Relaxed structures: LaPb2TaO6

Shear strain was applied to LaPb2TaO6 between [11-20] and [0001]. The strain is the decrease of the right angle between them, in hundredths of a radian. Indices refer to the conventional cell of the ordered crystal (R-3). Only the atoms relaxed in the strained cells.

LaPb2TaO6 (R-3), +1.2% shear strain between [11-20] and [0001], relaxed in PBE (Quantum ESPRESSO):
{"group": "P-1", "cell": {"a": 5.923, "b": 5.953, "c": 5.982, "alpha": 62.88, "beta": 63.05, "gamma": 63.23}, "sites": [["La", "1a", 0, 0, 0], ["O", "2i", 0.1888, 0.6961, 0.3566], ["O", "2i", 0.3004, 0.6425, 0.8096], ["O", "2i", 0.3582, 0.1878, 0.6967], ["Pb", "2i", 0.271, 0.2733, 0.2736], ["Ta", "1h", 0.5, 0.5, 0.5]]}

LaPb2TaO6 (R-3), +2.4% shear strain between [11-20] and [0001], relaxed in PBE (Quantum ESPRESSO):
{"group": "P-1", "cell": {"a": 5.893, "b": 5.953, "c": 6.012, "alpha": 62.7, "beta": 63.05, "gamma": 63.4}, "sites": [["La", "1a", 0, 0, 0], ["O", "2i", 0.1886, 0.6948, 0.3558], ["O", "2i", 0.2982, 0.6424, 0.8083], ["O", "2i", 0.359, 0.1865, 0.6959], ["Pb", "2i", 0.2695, 0.2738, 0.2745], ["Ta", "1h", 0.5, 0.5, 0.5]]}

LaPb2TaO6 (R-3), +3.6% shear strain between [11-20] and [0001], relaxed in PBE (Quantum ESPRESSO):
{"group": "P-1", "cell": {"a": 5.863, "b": 5.953, "c": 6.042, "alpha": 62.52, "beta": 63.04, "gamma": 63.58}, "sites": [["La", "1a", 0, 0, 0], ["O", "2i", 0.1884, 0.6938, 0.3551], ["O", "2i", 0.2962, 0.6422, 0.807], ["O", "2i", 0.3599, 0.1853, 0.6952], ["Pb", "2i", 0.268, 0.2742, 0.2754], ["Ta", "1h", 0.5, 0.5, 0.5]]}
